Relaxed structures from a DFT study of N on Se's site in MoSe2 (P63/mmc)

They can include metastable forms and reference structures, such as a clean host or a free molecule. Learned potentials proposed many of the starting structures, and made any amorphous part.

A periodic cell (Mo18NSe35, charge -1), relaxed in r2SCAN+rVV10:
54
Lattice="9.916 0 0 4.958 8.5875 0 0 0 13.0926" pbc="T T T"
Se 8.261 0.95 1.61
Se 1.661 0.951 1.61
Se 4.961 0.954 1.613
Se 3.31 3.816 1.613
Se 6.612 3.816 1.614
Se 9.919 3.821 1.606
Se 4.96 6.677 1.615
Se 8.266 6.677 1.611
Se 11.573 6.677 1.611
Mo 3.304 1.902 3.272
Mo 6.609 1.902 3.272
Mo 9.915 1.904 3.259
Mo 4.956 4.765 3.274
Mo 8.262 4.764 3.271
Mo 11.566 4.764 3.271
Mo 6.61 7.628 3.271
Mo 9.915 7.626 3.269
Mo 13.218 7.627 3.273
Se 1.651 0.955 4.926
Se 4.962 0.952 4.929
Se 8.273 0.956 4.925
Se 3.306 3.813 4.932
Se 6.616 3.813 4.931
Se 9.92 3.809 4.928
Se 4.961 6.68 4.931
Se 8.267 6.677 4.931
Se 11.571 6.676 4.932
Se 3.251 1.894 8.134
Se 6.665 1.9 8.132
Se 8.307 4.718 8.137
Se 11.527 4.724 8.137
Se 4.956 4.767 8.12
Se 9.918 7.631 8.108
Se 6.588 7.69 8.139
Se 13.244 7.681 8.137
N 9.91 1.901 8.853
Mo 4.968 0.932 9.775
Mo 1.524 1.035 9.816
Mo 8.383 1.023 9.819
Mo 9.922 3.657 9.818
Mo 3.308 3.817 9.776
Mo 6.618 3.82 9.778
Mo 4.966 6.679 9.78
Mo 8.284 6.689 9.773
Mo 11.556 6.695 9.775
Se 3.295 1.893 11.422
Se 6.615 1.896 11.427
Se 4.957 4.765 11.437
Se 8.286 4.761 11.425
Se 11.55 4.763 11.421
Se 9.918 7.631 11.435
Se 13.216 7.639 11.425
Se 6.616 7.651 11.424
Se 9.908 1.897 11.661

A periodic cell (Mo18NSe35, charge +1), relaxed in r2SCAN+rVV10:
54
Lattice="9.916 0 0 4.958 8.5875 0 0 0 13.0926" pbc="T T T"
Se 1.661 0.949 1.643
Se 8.259 0.949 1.642
Se 4.96 0.953 1.647
Se 3.311 3.817 1.648
Se 6.61 3.817 1.648
Se 9.918 3.822 1.641
Se 4.96 6.675 1.65
Se 8.268 6.679 1.647
Se 11.569 6.679 1.645
Mo 3.302 1.905 3.305
Mo 6.608 1.904 3.304
Mo 9.911 1.904 3.29
Mo 4.954 4.765 3.313
Mo 8.261 4.765 3.306
Mo 11.564 4.765 3.304
Mo 6.608 7.627 3.307
Mo 9.913 7.629 3.309
Mo 13.217 7.627 3.305
Se 1.651 0.96 4.947
Se 8.27 0.958 4.949
Se 4.961 0.961 4.956
Se 3.303 3.815 4.959
Se 6.616 3.813 4.959
Se 9.919 3.811 4.954
Se 4.959 6.686 4.959
Se 8.265 6.679 4.958
Se 11.574 6.678 4.959
Se 4.958 4.768 8.05
Se 3.243 1.9 8.089
Se 6.662 1.908 8.084
Se 8.297 4.721 8.085
Se 11.53 4.718 8.09
Se 9.911 7.626 8.055
Se 6.584 7.682 8.085
Se 13.249 7.673 8.086
N 9.905 1.897 8.867
Mo 4.966 0.96 9.702
Mo 8.384 1.023 9.749
Mo 3.317 3.824 9.713
Mo 6.609 3.83 9.714
Mo 4.968 6.668 9.715
Mo 8.275 6.687 9.711
Mo 11.577 6.684 9.704
Mo 1.542 1.023 9.764
Mo 9.92 3.685 9.768
Se 3.302 1.906 11.363
Se 6.612 1.909 11.36
Se 4.958 4.767 11.388
Se 8.268 4.768 11.37
Se 11.565 4.766 11.364
Se 6.611 7.635 11.369
Se 9.918 7.631 11.356
Se 13.225 7.631 11.36
Se 9.912 1.904 11.618

A periodic cell (Mo18NSe35, atomic moments summing to 0.9 μB), relaxed in r2SCAN+rVV10:
54
Lattice="9.916 0 0 4.958 8.5875 0 0 0 13.0926" pbc="T T T"
Se 1.662 0.949 1.614
Se 8.26 0.948 1.614
Se 4.961 0.954 1.617
Se 3.311 3.815 1.617
Se 6.612 3.815 1.618
Se 9.919 3.821 1.611
Se 4.961 6.675 1.619
Se 8.267 6.677 1.615
Se 11.572 6.677 1.614
Mo 3.303 1.902 3.275
Mo 6.609 1.902 3.274
Mo 9.914 1.903 3.26
Mo 4.956 4.764 3.279
Mo 8.262 4.764 3.274
Mo 11.566 4.764 3.274
Mo 6.609 7.627 3.275
Mo 9.915 7.626 3.274
Mo 13.218 7.627 3.275
Se 1.651 0.957 4.925
Se 4.962 0.954 4.93
Se 8.272 0.956 4.925
Se 3.306 3.813 4.932
Se 6.616 3.813 4.932
Se 9.92 3.809 4.928
Se 4.961 6.682 4.931
Se 8.267 6.677 4.932
Se 11.572 6.677 4.932
Se 3.249 1.897 8.137
Se 6.662 1.904 8.134
Se 8.299 4.719 8.135
Se 11.531 4.722 8.138
Se 4.957 4.767 8.108
Se 9.914 7.627 8.108
Se 6.585 7.683 8.136
Se 13.246 7.675 8.137
N 9.912 1.902 8.885
Mo 4.965 0.949 9.767
Mo 1.537 1.027 9.814
Mo 8.379 1.02 9.81
Mo 9.921 3.674 9.816
Mo 3.312 3.82 9.771
Mo 6.613 3.824 9.772
Mo 4.966 6.672 9.773
Mo 8.277 6.686 9.769
Mo 11.568 6.687 9.768
Se 3.297 1.9 11.419
Se 6.614 1.903 11.42
Se 4.957 4.765 11.439
Se 8.277 4.762 11.422
Se 11.558 4.762 11.418
Se 6.612 7.642 11.421
Se 9.916 7.628 11.421
Se 13.221 7.634 11.418
Se 9.911 1.899 11.66

A periodic cell (Mo38NSe75, atomic moments summing to 0.8 μB), relaxed in r2SCAN+rVV10:
114
Lattice="-11.5687 -8.5875 0 -13.2214 5.725 0 -6.6107 0 -13.0926" pbc="T T T"
Se -16.524 -7.634 -11.491
Se -24.79 -4.768 -11.476
Se -21.485 -4.77 -11.483
Se -18.18 -4.769 -11.49
Se -14.875 -4.77 -11.486
Se -26.441 -1.909 -11.484
Se -23.137 -1.91 -11.482
Se -19.831 -1.908 -11.485
Se -16.528 -1.907 -11.485
Se -13.223 -1.905 -11.482
Se -9.917 -1.906 -11.485
Se -24.79 0.956 -11.485
Se -21.484 0.954 -11.485
Se -18.178 0.958 -11.483
Se -14.879 0.952 -11.476
Se -11.564 0.952 -11.477
Se -8.267 0.955 -11.489
Se -19.833 3.818 -11.485
Se -16.525 3.818 -11.483
Mo -18.179 -6.68 -9.836
Mo -14.876 -6.68 -9.827
Mo -26.444 -3.815 -9.82
Mo -23.136 -3.817 -9.819
Mo -19.831 -3.818 -9.825
Mo -16.53 -3.818 -9.826
Mo -13.223 -3.816 -9.825
Mo -24.791 -0.953 -9.825
Mo -21.485 -0.954 -9.825
Mo -18.18 -0.953 -9.824
Mo -14.877 -0.956 -9.82
Mo -11.569 -0.955 -9.821
Mo -8.264 -0.951 -9.826
Mo -23.137 1.91 -9.826
Mo -19.833 1.91 -9.824
Mo -16.528 1.911 -9.82
Mo -13.221 1.907 -9.822
Mo -9.913 1.91 -9.821
Mo -18.18 4.773 -9.826
Se -16.533 -7.63 -8.17
Se -21.481 -4.77 -8.161
Se -18.18 -4.78 -8.168
Se -14.877 -4.772 -8.167
Se -11.569 -4.768 -8.167
Se -26.445 -1.905 -8.165
Se -23.138 -1.906 -8.165
Se -19.832 -1.91 -8.167
Se -16.531 -1.912 -8.165
Se -13.223 -1.91 -8.164
Se -9.912 -1.907 -8.166
Se -21.485 0.954 -8.167
Se -18.181 0.956 -8.165
Se -14.875 0.953 -8.163
Se -11.566 0.954 -8.163
Se -8.254 0.959 -8.166
Se -19.833 3.821 -8.166
Se -16.529 3.821 -8.163
Se -13.222 3.815 -8.163
Se -11.597 -6.674 -4.967
Se -23.145 -3.821 -4.967
Se -13.244 -3.817 -4.967
Se -9.922 -3.803 -4.968
Se -21.495 -0.963 -4.967
Se -18.193 -0.963 -4.967
Se -14.894 -0.962 -4.97
Se -11.574 -0.947 -4.968
Se -19.845 1.92 -4.966
Se -16.55 1.923 -4.966
Se -13.228 1.913 -4.969
Se -14.899 4.781 -4.965
Se -14.963 -6.678 -4.941
Se -19.804 -3.879 -4.941
Se -16.582 -3.877 -4.942
Se -8.244 -0.883 -4.942
Se -5.006 -0.885 -4.94
Se -9.857 1.904 -4.943
N -6.626 1.911 -4.185
Mo -13.25 -7.628 -3.306
Mo -21.495 -4.771 -3.3
Mo -14.892 -4.769 -3.297
Mo -11.583 -4.762 -3.312
Mo -8.273 -4.77 -3.313
Mo -23.155 -1.91 -3.313
Mo -19.84 -1.919 -3.308
Mo -16.548 -1.918 -3.308
Mo -13.234 -1.906 -3.312
Mo -9.923 -1.893 -3.308
Mo -6.625 -1.901 -3.298
Mo -18.197 0.954 -3.31
Mo -14.889 0.957 -3.317
Mo -11.572 0.957 -3.31
Mo -8.154 1.028 -3.251
Mo -16.549 3.832 -3.306
Mo -13.237 3.823 -3.311
Mo -18.192 -4.908 -3.248
Mo -5.093 1.029 -3.25
Se -11.588 -6.672 -1.655
Se -9.924 -3.809 -1.656
Se -21.5 -0.957 -1.657
Se -18.194 -0.957 -1.653
Se -14.891 -0.953 -1.657
Se -11.579 -0.95 -1.653
Se -16.544 1.914 -1.656
Se -13.233 1.911 -1.657
Se -14.89 4.776 -1.651
Se -14.9 -6.678 -1.641
Se -23.154 -3.813 -1.647
Se -19.839 -3.823 -1.642
Se -16.548 -3.821 -1.641
Se -13.231 -3.81 -1.647
Se -6.626 -3.816 -1.646
Se -8.276 -0.939 -1.641
Se -4.976 -0.938 -1.641
Se -9.922 1.905 -1.645
Se -6.625 1.911 -1.403

A periodic cell (Mo38NSe75, charge -1), relaxed in r2SCAN+rVV10:
114
Lattice="-11.5687 -8.5875 0 -13.2214 5.725 0 -6.6107 0 -13.0926" pbc="T T T"
Se -16.524 -7.634 -11.492
Se -24.789 -4.769 -11.48
Se -21.486 -4.772 -11.485
Se -18.18 -4.77 -11.492
Se -14.875 -4.771 -11.487
Se -26.442 -1.908 -11.486
Se -23.137 -1.91 -11.484
Se -19.831 -1.91 -11.486
Se -16.528 -1.908 -11.486
Se -13.223 -1.906 -11.484
Se -9.917 -1.908 -11.486
Se -24.791 0.956 -11.486
Se -21.484 0.954 -11.486
Se -18.178 0.958 -11.485
Se -14.878 0.951 -11.479
Se -11.564 0.951 -11.479
Se -8.267 0.954 -11.489
Se -19.832 3.818 -11.486
Se -16.524 3.818 -11.485
Mo -18.179 -6.68 -9.836
Mo -14.876 -6.68 -9.828
Mo -26.443 -3.815 -9.823
Mo -23.136 -3.817 -9.822
Mo -19.831 -3.819 -9.826
Mo -16.53 -3.818 -9.827
Mo -13.224 -3.817 -9.826
Mo -24.791 -0.953 -9.826
Mo -21.484 -0.955 -9.827
Mo -18.18 -0.953 -9.827
Mo -14.877 -0.957 -9.822
Mo -11.569 -0.956 -9.823
Mo -8.263 -0.952 -9.827
Mo -23.137 1.909 -9.827
Mo -19.833 1.91 -9.826
Mo -16.528 1.911 -9.822
Mo -13.221 1.907 -9.824
Mo -9.913 1.908 -9.822
Mo -18.179 4.773 -9.827
Se -16.533 -7.63 -8.169
Se -21.482 -4.771 -8.162
Se -18.18 -4.781 -8.168
Se -14.878 -4.773 -8.167
Se -11.569 -4.769 -8.167
Se -26.444 -1.906 -8.166
Se -23.138 -1.907 -8.165
Se -19.832 -1.91 -8.168
Se -16.531 -1.912 -8.166
Se -13.223 -1.911 -8.164
Se -9.913 -1.908 -8.166
Se -21.484 0.954 -8.167
Se -18.181 0.956 -8.165
Se -14.875 0.954 -8.164
Se -11.566 0.953 -8.163
Se -8.254 0.958 -8.165
Se -19.833 3.82 -8.167
Se -16.528 3.821 -8.165
Se -13.222 3.815 -8.164
Se -11.584 -6.679 -4.963
Se -23.121 -3.827 -4.962
Se -13.239 -3.826 -4.961
Se -9.909 -3.803 -4.964
Se -21.479 -0.968 -4.965
Se -18.184 -0.959 -4.965
Se -14.887 -0.967 -4.967
Se -11.564 -0.953 -4.964
Se -19.833 1.927 -4.963
Se -16.534 1.926 -4.966
Se -13.207 1.906 -4.965
Se -14.879 4.777 -4.964
Se -14.956 -6.688 -4.942
Se -19.783 -3.883 -4.943
Se -16.578 -3.883 -4.942
Se -8.233 -0.878 -4.943
Se -4.991 -0.877 -4.943
Se -9.836 1.898 -4.942
N -6.613 1.909 -4.223
Mo -13.236 -7.638 -3.303
Mo -21.474 -4.777 -3.294
Mo -14.886 -4.777 -3.294
Mo -11.571 -4.766 -3.309
Mo -8.26 -4.771 -3.31
Mo -23.14 -1.911 -3.309
Mo -19.822 -1.917 -3.304
Mo -16.543 -1.915 -3.305
Mo -13.227 -1.912 -3.309
Mo -9.916 -1.894 -3.303
Mo -6.612 -1.895 -3.295
Mo -11.556 0.946 -3.304
Mo -18.182 0.959 -3.309
Mo -14.876 0.955 -3.313
Mo -16.527 3.834 -3.304
Mo -13.217 3.817 -3.309
Mo -18.18 -4.926 -3.247
Mo -8.133 1.03 -3.247
Mo -5.093 1.033 -3.248
Se -11.577 -6.677 -1.652
Se -9.912 -3.812 -1.653
Se -21.483 -0.96 -1.652
Se -14.885 -0.957 -1.655
Se -16.528 1.916 -1.654
Se -13.217 1.905 -1.654
Se -14.894 -6.688 -1.638
Se -23.133 -3.819 -1.646
Se -19.816 -3.827 -1.638
Se -16.546 -3.826 -1.639
Se -13.228 -3.819 -1.645
Se -6.611 -3.812 -1.646
Se -18.183 -0.952 -1.649
Se -11.572 -0.957 -1.648
Se -8.264 -0.935 -1.638
Se -4.96 -0.932 -1.639
Se -9.899 1.899 -1.637
Se -14.871 4.77 -1.649
Se -6.612 1.908 -1.401

A periodic cell (Mo18NSe35, net moment 1 μB), relaxed in HSE06:
54
Lattice="9.916 0 0 4.958 8.5875 0 0 0 13.0926" pbc="T T T"
Se 1.661 0.948 1.634
Se 8.258 0.947 1.634
Se 4.96 0.952 1.637
Se 3.309 3.814 1.639
Se 6.611 3.815 1.639
Se 9.918 3.82 1.634
Se 4.96 6.674 1.639
Se 8.265 6.676 1.638
Se 11.572 6.676 1.637
Mo 3.303 1.902 3.275
Mo 6.609 1.902 3.274
Mo 9.914 1.902 3.26
Mo 4.956 4.764 3.279
Mo 8.262 4.764 3.274
Mo 11.567 4.764 3.274
Mo 6.609 7.628 3.275
Mo 9.915 7.627 3.274
Mo 13.219 7.627 3.275
Se 1.65 0.956 4.904
Se 4.961 0.953 4.909
Se 8.271 0.956 4.904
Se 3.304 3.813 4.912
Se 6.615 3.812 4.911
Se 9.919 3.808 4.905
Se 4.959 6.681 4.911
Se 8.265 6.676 4.908
Se 11.571 6.676 4.909
Se 4.958 4.768 8.132
Se 9.915 7.629 8.129
Se 3.25 1.898 8.16
Se 6.663 1.904 8.158
Se 8.299 4.72 8.156
Se 11.533 4.723 8.159
Se 6.586 7.684 8.156
Se 13.247 7.676 8.158
N 9.913 1.903 8.906
Mo 4.965 0.948 9.767
Mo 1.536 1.026 9.814
Mo 8.38 1.02 9.81
Mo 9.921 3.674 9.816
Mo 3.312 3.82 9.771
Mo 6.613 3.824 9.772
Mo 4.966 6.673 9.773
Mo 8.277 6.686 9.769
Mo 11.568 6.687 9.768
Se 3.298 1.901 11.396
Se 6.615 1.903 11.396
Se 4.959 4.767 11.416
Se 8.277 4.763 11.401
Se 11.56 4.763 11.397
Se 6.614 7.643 11.401
Se 9.917 7.63 11.4
Se 13.222 7.635 11.398
Se 9.912 1.901 11.639

A periodic cell (Mo18NSe35, charge -1), relaxed in HSE06:
54
Lattice="9.916 0 0 4.958 8.5875 0 0 0 13.0926" pbc="T T T"
Se 1.66 0.949 1.631
Se 8.259 0.949 1.631
Se 4.96 0.953 1.633
Se 3.308 3.815 1.633
Se 6.612 3.815 1.634
Se 9.918 3.819 1.631
Se 4.959 6.676 1.634
Se 8.264 6.676 1.633
Se 11.572 6.676 1.633
Mo 3.303 1.902 3.271
Mo 6.609 1.902 3.271
Mo 9.915 1.902 3.26
Mo 4.956 4.765 3.272
Mo 8.262 4.764 3.271
Mo 11.567 4.764 3.271
Mo 6.609 7.628 3.271
Mo 9.915 7.627 3.269
Mo 13.22 7.628 3.272
Se 1.649 0.955 4.906
Se 4.96 0.951 4.907
Se 8.272 0.955 4.906
Se 3.305 3.813 4.909
Se 6.614 3.813 4.908
Se 9.919 3.807 4.905
Se 4.96 6.678 4.908
Se 8.265 6.676 4.907
Se 11.57 6.676 4.907
Se 4.958 4.768 8.145
Se 9.92 7.632 8.129
Se 3.249 1.895 8.158
Se 6.669 1.901 8.155
Se 8.309 4.717 8.158
Se 11.528 4.723 8.158
Se 6.589 7.693 8.159
Se 13.247 7.684 8.157
N 9.911 1.902 8.862
Mo 4.967 0.927 9.777
Mo 1.516 1.037 9.82
Mo 8.39 1.026 9.822
Mo 9.921 3.649 9.82
Mo 3.307 3.817 9.776
Mo 6.618 3.82 9.779
Mo 4.966 6.681 9.781
Mo 8.289 6.693 9.775
Mo 11.552 6.697 9.777
Se 3.293 1.894 11.399
Se 6.618 1.897 11.405
Se 4.958 4.766 11.414
Se 8.287 4.761 11.404
Se 11.551 4.761 11.4
Se 9.919 7.632 11.417
Se 13.218 7.641 11.406
Se 6.617 7.653 11.404
Se 9.909 1.898 11.643

A periodic cell (Mo18NSe35, net moment 1 μB), relaxed in DD-RSH-CAM:
54
Lattice="9.916 0 0 4.958 8.5875 0 0 0 13.0926" pbc="T T T"
Se 1.661 0.948 1.633
Se 8.258 0.948 1.633
Se 4.96 0.952 1.637
Se 3.309 3.815 1.638
Se 6.611 3.815 1.638
Se 9.918 3.82 1.633
Se 4.96 6.674 1.638
Se 8.266 6.676 1.637
Se 11.572 6.676 1.637
Mo 3.303 1.902 3.275
Mo 6.609 1.902 3.274
Mo 9.914 1.902 3.26
Mo 4.956 4.764 3.279
Mo 8.262 4.764 3.274
Mo 11.567 4.764 3.274
Mo 6.609 7.627 3.275
Mo 9.915 7.627 3.274
Mo 13.219 7.627 3.275
Se 1.65 0.956 4.905
Se 4.961 0.953 4.91
Se 8.271 0.956 4.905
Se 3.304 3.813 4.912
Se 6.615 3.812 4.912
Se 9.919 3.808 4.906
Se 4.96 6.681 4.912
Se 8.265 6.677 4.909
Se 11.571 6.676 4.91
Se 4.958 4.768 8.131
Se 9.915 7.629 8.128
Se 3.25 1.898 8.159
Se 6.663 1.904 8.157
Se 8.299 4.719 8.155
Se 11.532 4.723 8.159
Se 6.586 7.684 8.156
Se 13.247 7.676 8.157
N 9.913 1.903 8.905
Mo 4.966 0.948 9.767
Mo 1.536 1.026 9.814
Mo 8.38 1.02 9.81
Mo 9.921 3.674 9.816
Mo 3.312 3.82 9.771
Mo 6.613 3.824 9.772
Mo 4.966 6.674 9.773
Mo 8.277 6.686 9.769
Mo 11.568 6.687 9.768
Se 3.298 1.901 11.396
Se 6.615 1.903 11.397
Se 4.959 4.767 11.416
Se 8.277 4.763 11.402
Se 11.56 4.763 11.398
Se 6.613 7.643 11.402
Se 9.917 7.63 11.401
Se 13.222 7.634 11.399
Se 9.912 1.901 11.64

A periodic cell (Mo18NSe35, charge -1), relaxed in DD-RSH-CAM:
54
Lattice="9.916 0 0 4.958 8.5875 0 0 0 13.0926" pbc="T T T"
Se 1.66 0.95 1.63
Se 8.26 0.949 1.63
Se 4.96 0.953 1.632
Se 3.308 3.815 1.632
Se 6.612 3.815 1.633
Se 9.918 3.819 1.63
Se 4.96 6.676 1.633
Se 8.264 6.676 1.632
Se 11.572 6.676 1.632
Mo 3.303 1.902 3.271
Mo 6.609 1.902 3.272
Mo 9.915 1.902 3.259
Mo 4.956 4.764 3.272
Mo 8.262 4.764 3.271
Mo 11.567 4.764 3.271
Mo 6.609 7.628 3.271
Mo 9.915 7.626 3.268
Mo 13.219 7.628 3.272
Se 1.649 0.955 4.907
Se 4.96 0.951 4.907
Se 8.272 0.956 4.907
Se 3.305 3.813 4.91
Se 6.615 3.813 4.909
Se 9.919 3.807 4.906
Se 4.96 6.679 4.909
Se 8.265 6.676 4.907
Se 11.57 6.676 4.908
Se 4.957 4.768 8.144
Se 9.92 7.632 8.129
Se 3.248 1.895 8.156
Se 6.669 1.9 8.155
Se 8.309 4.717 8.157
Se 11.527 4.722 8.157
Se 6.588 7.694 8.158
Se 13.247 7.684 8.156
N 9.911 1.902 8.864
Mo 4.967 0.929 9.777
Mo 1.515 1.038 9.82
Mo 8.392 1.027 9.822
Mo 9.921 3.648 9.821
Mo 3.308 3.817 9.776
Mo 6.618 3.82 9.779
Mo 4.966 6.681 9.78
Mo 8.288 6.692 9.775
Mo 11.553 6.697 9.777
Se 3.293 1.894 11.4
Se 6.618 1.897 11.405
Se 4.958 4.766 11.415
Se 8.288 4.76 11.404
Se 11.551 4.761 11.401
Se 9.919 7.632 11.416
Se 13.218 7.641 11.406
Se 6.617 7.654 11.404
Se 9.909 1.898 11.648
